Magnetic moments of Na2NiSiO4 (Pc)

The starting structure is that of Na2ZnGeO4 (Pc), with Zn replaced by Ni, and Ge replaced by Si.

VASP relaxed the atoms and the lattice in PBE+U, with PBE PAW potentials (O, Na_pv, Si, Ni_pv), a 520 eV cutoff, Gaussian smearing of 0.05 eV, U = 6.2 eV on Ni d and 6×4×3 k-points along the computed cell's own vectors. r2SCAN was run once at that geometry, with no U, from the same starting spins. The spins are collinear and spin–orbit coupling is left out, so no moment has an orbital part. An atom's moment is the part within a sphere round it, so the atoms' moments needn't add up to the cell's. In a test, such moments on V to Ni lay typically 0.2 to 0.4 μB from measured ordered moments. In a test, a search of spin orders like the one below ended with antiparallel spins for three in four known antiferromagnets, and with parallel ones for seven in eight ferromagnets.

Computing times, on virtual CPUs of a shared Intel Xeon server
Method | k-points | Work | Runs | Total CPU time
PBE+U (VASP) | 6×4×3 | 1 cell of 16 atoms, relaxed | 5 | 4.3 h
r2SCAN (VASP) | 6×4×3 | 1 cell of 16 atoms, fixed geometry | 1 | 49 min
A total includes any relaxation, mostly from another method's geometry, and further runs for band edges, spin states, other properties or references, whose cells and meshes can differ.

The PBE+U formation energy is against the pure elements, each relaxed by the same method but with no U on Ni. It includes the fitted corrections of Wang et al. (2021) that the Materials Project uses: −0.687 eV for each O and −2.541 eV for each Ni. In a test on known compounds, such values lay typically 0.05 eV per atom from measured enthalpies, and over 0.18 in one case of ten. It doesn't show whether the crystal is stable against other compounds.

Net spin moment of the 16-atom cell: PBE+U gives 4.00 μB, r2SCAN gives 4.00 μB
Formation energy: PBE+U gives −2.303 eV/atom
Volume: PBE+U gives 13.01 Å³ per atom

In PBE+U the state given has parallel spins, and a gap at the computed k-points. Its spins started with sizes of 3 μB on Ni. The crystal was first relaxed from a start with parallel spins, and one other pattern of signs was then tried at that geometry. The first state is the one given. The other had antiparallel spins that cancel, and lay within 1 meV per atom of Ni of it, above or below. So small a difference leaves the true order open. The relaxation kept the symmetry of the atoms and their starting spins. Any distortions of under 0.02 Å were then averaged out.

The crystal is monoclinic (Pc). Its 16-atom cell in JSON:
{"lattice_angstrom": [[5.2994, 0.0, 0.0018], [0.0, 5.689, 0.0], [-5.2817, 0.0, 6.9053]], "species": ["O", "O", "O", "O", "O", "O", "O", "O", "Na", "Na", "Na", "Na", "Si", "Si", "Ni", "Ni"], "fractional": [[0.5931, 0.2856, 0.7787], [0.5931, 0.7144, 0.2787], [0.3087, 0.7879, 0.445], [0.3087, 0.2121, 0.945], [0.9785, 0.8372, 0.0528], [0.1531, 0.5946, 0.7197], [0.1531, 0.4054, 0.2197], [0.9785, 0.1628, 0.5528], [0.4855, 0.827, 0.9943], [0.7425, 0.3468, 0.2525], [0.4855, 0.173, 0.4943], [0.7425, 0.6532, 0.7525], [0.256, 0.6866, 0.2492], [0.256, 0.3134, 0.7492], [0.0086, 0.1798, 0.0078], [0.0086, 0.8202, 0.5078]]}

Spin moments in μB, in the same order of atoms:
PBE+U: 0.03 0.03 0.03 0.03 0.02 0.03 0.03 0.02 0.00 0.00 0.00 0.00 0.00 0.00 1.80 1.80
r2SCAN: 0.06 0.06 0.06 0.06 0.03 0.06 0.06 0.03 0.00 0.00 0.00 0.00 0.00 0.00 1.69 1.69